Relaxed structures: V5Cu

In V5Cu, every V atom was replaced by Ti, Cr or Nb. Each began in the structure of V5Cu, and the atoms and the lattice relaxed within its symmetry.

V5Cu (Cmmm), relaxed in SG4 (VASP):
{"group": "Cmmm", "cell": {"a": 4.206, "b": 12.053, "c": 3.023}, "sites": [["Cu", "2c", 0, 0.5, 0.5], ["V", "2a", 0, 0, 0], ["V", "4i", 0, 0.3273, 0], ["V", "4j", 0, 0.1627, 0.5]]}

V5Cu (Cmmm), relaxed in HISS (our DFT code):
{"group": "Cmmm", "cell": {"a": 4.397, "b": 11.67, "c": 2.992}, "sites": [["Cu", "2c", 0, 0.5, 0.5], ["V", "2a", 0, 0, 0], ["V", "4i", 0, 0.3222, 0], ["V", "4j", 0, 0.1659, 0.5]]}

V5Cu (Cmmm), relaxed in HSE06 (our DFT code):
{"group": "Cmmm", "cell": {"a": 4.375, "b": 11.821, "c": 2.994}, "sites": [["Cu", "2c", 0, 0.5, 0.5], ["V", "2a", 0, 0, 0], ["V", "4i", 0, 0.3229, 0], ["V", "4j", 0, 0.165, 0.5]]}

Ti5Cu (Cmmm), relaxed in SG4 (VASP):
{"group": "Cmmm", "cell": {"a": 3.998, "b": 11.878, "c": 3.98}, "sites": [["Cu", "2c", 0, 0.5, 0.5], ["Ti", "2a", 0, 0, 0], ["Ti", "4i", 0, 0.3334, 0], ["Ti", "4j", 0, 0.1643, 0.5]]}

Cr5Cu (Cmmm), relaxed in PBEsol (our DFT code):
{"group": "Cmmm", "cell": {"a": 3.956, "b": 11.813, "c": 2.882}, "sites": [["Cr", "2a", 0, 0, 0], ["Cr", "4i", 0, 0.3283, 0], ["Cr", "4j", 0, 0.1619, 0.5], ["Cu", "2c", 0, 0.5, 0.5]]}

Cr5Cu (Cmmm), relaxed in SG4 (VASP):
{"group": "Cmmm", "cell": {"a": 3.962, "b": 11.83, "c": 2.882}, "sites": [["Cr", "2a", 0, 0, 0], ["Cr", "4i", 0, 0.3283, 0], ["Cr", "4j", 0, 0.162, 0.5], ["Cu", "2c", 0, 0.5, 0.5]]}

Cr5Cu (Cmmm), relaxed in r2SCAN+rVV10 (our DFT code):
{"group": "Cmmm", "cell": {"a": 3.961, "b": 11.843, "c": 2.89}, "sites": [["Cr", "2a", 0, 0, 0], ["Cr", "4i", 0, 0.3288, 0], ["Cr", "4j", 0, 0.1619, 0.5], ["Cu", "2c", 0, 0.5, 0.5]]}

Cr5Cu (Cmmm), relaxed in HSE06 (our DFT code):
{"group": "Cmmm", "cell": {"a": 3.961, "b": 11.846, "c": 2.873}, "sites": [["Cr", "2a", 0, 0, 0], ["Cr", "4i", 0, 0.3279, 0], ["Cr", "4j", 0, 0.162, 0.5], ["Cu", "2c", 0, 0.5, 0.5]]}

Nb5Cu (Cmmm), relaxed in SG4 (VASP):
{"group": "Cmmm", "cell": {"a": 4.49, "b": 13.269, "c": 3.343}, "sites": [["Cu", "2c", 0, 0.5, 0.5], ["Nb", "2a", 0, 0, 0], ["Nb", "4i", 0, 0.3343, 0], ["Nb", "4j", 0, 0.1618, 0.5]]}

Nb5Cu (Cmmm), relaxed in r2SCAN+rVV10 (our DFT code):
{"group": "Cmmm", "cell": {"a": 4.515, "b": 13.321, "c": 3.365}, "sites": [["Cu", "2c", 0, 0.5, 0.5], ["Nb", "2a", 0, 0, 0], ["Nb", "4i", 0, 0.3346, 0], ["Nb", "4j", 0, 0.1614, 0.5]]}

Nb5Cu (Cmmm), relaxed in HISS (our DFT code):
{"group": "Cmmm", "cell": {"a": 4.509, "b": 13.367, "c": 3.365}, "sites": [["Cu", "2c", 0, 0.5, 0.5], ["Nb", "2a", 0, 0, 0], ["Nb", "4i", 0, 0.3338, 0], ["Nb", "4j", 0, 0.1612, 0.5]]}

Nb5Cu (Cmmm), relaxed in HSE06 (our DFT code):
{"group": "Cmmm", "cell": {"a": 4.517, "b": 13.37, "c": 3.358}, "sites": [["Cu", "2c", 0, 0.5, 0.5], ["Nb", "2a", 0, 0, 0], ["Nb", "4i", 0, 0.3337, 0], ["Nb", "4j", 0, 0.1615, 0.5]]}

Nb5Cu (Cmmm), relaxed in vdW-DF-cx (SIESTA):
{"group": "Cmmm", "cell": {"a": 4.494, "b": 13.332, "c": 3.348}, "sites": [["Cu", "2c", 0, 0.5, 0.5], ["Nb", "2a", 0, 0, 0], ["Nb", "4i", 0, 0.3345, 0], ["Nb", "4j", 0, 0.1617, 0.5]]}

Nb5Cu (Cmmm), held on the lattice of V5Cu, relaxed in r2SCAN (our DFT code):
{"group": "Cmmm", "cell": {"a": 4.283, "b": 12.016, "c": 3.023}, "sites": [["Cu", "2c", 0, 0.5, 0.5], ["Nb", "2a", 0, 0, 0], ["Nb", "4i", 0, 0.3348, 0], ["Nb", "4j", 0, 0.1625, 0.5]]}

Nb5Cu (Cmmm), held on the lattice of V5Cu, relaxed in PBEsol (our DFT code):
{"group": "Cmmm", "cell": {"a": 4.197, "b": 12.014, "c": 3.017}, "sites": [["Cu", "2c", 0, 0.5, 0.5], ["Nb", "2a", 0, 0, 0], ["Nb", "4i", 0, 0.3349, 0], ["Nb", "4j", 0, 0.1619, 0.5]]}

Nb5Cu (Cmmm), held on the lattice of V5Cu, relaxed in SG4 (VASP):
{"group": "Cmmm", "cell": {"a": 4.206, "b": 12.053, "c": 3.023}, "sites": [["Cu", "2c", 0, 0.5, 0.5], ["Nb", "2a", 0, 0, 0], ["Nb", "4i", 0, 0.335, 0], ["Nb", "4j", 0, 0.1621, 0.5]]}

Nb5Cu (Cmmm), held on the lattice of V5Cu, relaxed in r2SCAN+rVV10 (our DFT code):
{"group": "Cmmm", "cell": {"a": 4.262, "b": 11.992, "c": 3.018}, "sites": [["Cu", "2c", 0, 0.5, 0.5], ["Nb", "2a", 0, 0, 0], ["Nb", "4i", 0, 0.3349, 0], ["Nb", "4j", 0, 0.1624, 0.5]]}

Nb5Cu (Cmmm), held on the lattice of V5Cu, relaxed in HSE06 (our DFT code):
{"group": "Cmmm", "cell": {"a": 4.375, "b": 11.819, "c": 2.994}, "sites": [["Cu", "2c", 0, 0.5, 0.5], ["Nb", "2a", 0, 0, 0], ["Nb", "4i", 0, 0.3343, 0], ["Nb", "4j", 0, 0.1643, 0.5]]}
